Sr2IrCuN2 (Pmmm)

Sr2IrCuN2 was modelled from Ca2IrCuN2 (Pmmm) by replacing Ca by Sr.

We optimised the atoms and lattice with plane-wave r2SCAN in our DFT code, keeping the symmetry. For comparison we relaxed it with the hybrid HSE06 (our DFT code) and PBEsol (our DFT code).

Computing times, on virtual CPUs of a shared AMD EPYC server
Method | k-points | One run
r2SCAN (our DFT code) | 10×10×5 | 67 s on 1 CPU
r2SCAN (VASP) | 10×10×5 | not given
PBEsol (our DFT code) | 10×10×5 | 53 s on 1 CPU
r2SCAN (our DFT code, second run) | 10×10×5 | 49 s on 1 CPU
HSE06 (our DFT code) | 8×8×4 | 42 s on 4 CPUs
One run is the wall time to compute the 6-atom cell from scratch, at fixed geometry with those k-points, plus any analysis of its bands, orbitals and charges, which differs between methods.

HSE06 tends to make a metal's bands too wide and its moments too large, so a GGA is often nearer to measurement. The density of states is a broadened average over interpolated bands, and can be 20% or more from the value at the Fermi level itself.

The crystal is orthorhombic (Pmmm). Its primitive cell in JSON:
{"lattice_angstrom": [[3.74, 0.0, 0.0], [0.0, 3.7645, 0.0], [0.0, 0.0, 7.6578]], "species": ["N", "N", "Sr", "Sr", "Cu", "Ir"], "fractional": [[0.5, 0.0, 0.0], [0.0, 0.5, 0.5], [0.0, 0.0, 0.2453], [0.0, 0.0, 0.7547], [0.5, 0.5, 0.0], [0.5, 0.5, 0.5]]}

At 0 K, r2SCAN finds no imaginary vibration at the zone centre.

Formation energy (eV/atom): r2SCAN gives −0.625, HSE06 gives −0.487, PBEsol gives −0.553
Volume per atom (Å³): r2SCAN gives 17.97, HSE06 gives 18.07, PBEsol gives 17.52
Bulk modulus (GPa): HSE06 gives 102, PBEsol gives 106
Density of states at E_F (states/eV per atom): r2SCAN gives 0.26, HSE06 gives 0.11, PBEsol gives 0.32
Shear modulus (GPa): HSE06 gives 51, PBEsol gives 51
Debye temperature from elasticity (K): HSE06 gives 342, PBEsol gives 340

It has no band gap in r2SCAN. It has none in HSE06 either. Local-orbital optB88-vdW in the program SIESTA disagrees on the formation energy, giving −0.860 eV/atom. The machine-learned potential MACE-MPA-0 disagrees on the shear modulus, giving 35 GPa.